Crystal record: SrCu2GeO4 (P3221)

This crystal was built from SrCu2GeS4 (P32) by replacing S by O.

VASP relaxed the cell in r2SCAN, with PBE PAW potentials (O, Cu, Ge_d, Sr_sv), a 520 eV cutoff, Gaussian smearing of 0.02 eV. That geometry also served for the hybrid HSE06 (VASP). A copy was also relaxed with PBEsol (VASP) and the machine-learned potential MACE-MPA-0+D3(BJ).

Computing times, on virtual CPUs of a shared AMD EPYC server
Method | k-points | One run
r2SCAN (VASP) | 5×5×2 | 3.7 min on 16 CPUs
PBEsol (VASP) | 5×5×2 | 3.3 min on 4 CPUs
MS0 (VASP) | 5×5×2 | 5.1 min on 16 CPUs
HSE06 (VASP) | 4×4×2 | 75 min on 16 CPUs
MACE-MPA-0+D3(BJ) | n/a | under 1 s on 1 CPU
One run is the wall time to compute the 24-atom cell from scratch, at fixed geometry with those k-points, plus any analysis of its bands, orbitals and charges, which differs between methods. Semilocal runs correct the energies, forces and stresses of HSE06 (VASP) for a coarse k-mesh, and a single run's time leaves them out.

Optical values are for the mean permittivity over polarisations, from direct transitions, broadened by 0.1 eV or more, and lack excitons, local fields and phonons. They have a k-mesh of their own (8×8×4), which can leave them a few per cent off. For HSE06 they come from the transitions of r2SCAN, all moved by the difference between the direct gaps, which can jump by a few tenths of an eV where that gap changes its k-point or its bands. The onset of absorption is not the band gap. In tests on known crystals, it was typically 23% too low in PBEsol and 8% too low in r2SCAN, but 9% too high with the hybrid HSE06. In tests on transparent crystals, the index at 589 nm was typically 11% too high in PBEsol and 6% too high in r2SCAN, and 3 or 4% off with the hybrid HSE06. In tests on known crystals, the index and extinction at 193 nm were typically 0.1 off, and at times 0.6. A method whose gap is too narrow can find absorption in a crystal that is really transparent at that wavelength. The HSE06 k-mesh is coarse, which can put its gap about 0.05 eV off.

The crystal is trigonal, P3221 (No. 154), with a = 5.252 Å, c = 12.976 Å. Its sites are O 6c (0.0360, 0.4905, 0.4457), 6c (0.7468, 0.0719, 0.0006); Cu 6c (0.1054, 0.3329, 0.0695); Ge 3a (0, 0.2809, 1/3); Sr 3b (0.4240, 0, 0.1667). Sr has 8 O at 2.65 to 2.76 Å; Ge has 4 O at 1.78 Å.

At 0 K, MACE-MPA-0+D3(BJ) finds no imaginary vibration at the zone centre.

Band gap (eV): r2SCAN gives 0.78, HSE06 gives 1.95, PBEsol gives 0.49
Formation energy (eV/atom): r2SCAN gives −1.693, PBEsol gives −1.577, MACE-MPA-0+D3(BJ) gives −1.652
Volume per atom (Å³): r2SCAN gives 12.92, PBEsol gives 12.70, MACE-MPA-0+D3(BJ) gives 12.84
Onset of strong absorption (10 per μm), in eV: r2SCAN gives 2.59, HSE06 gives 3.51, PBEsol gives 2.17
Reflectance at 589 nm (%): r2SCAN gives 17.5, HSE06 gives 14.1, PBEsol gives 21.5
Refractive index at 589 nm: r2SCAN gives 2.42, HSE06 gives 2.20, PBEsol gives 2.65
Extinction coefficient at 193 nm: r2SCAN gives 0.73, HSE06 gives 0.70, PBEsol gives 0.98

In r2SCAN the gap is indirect; the valence edge is mainly Cu d.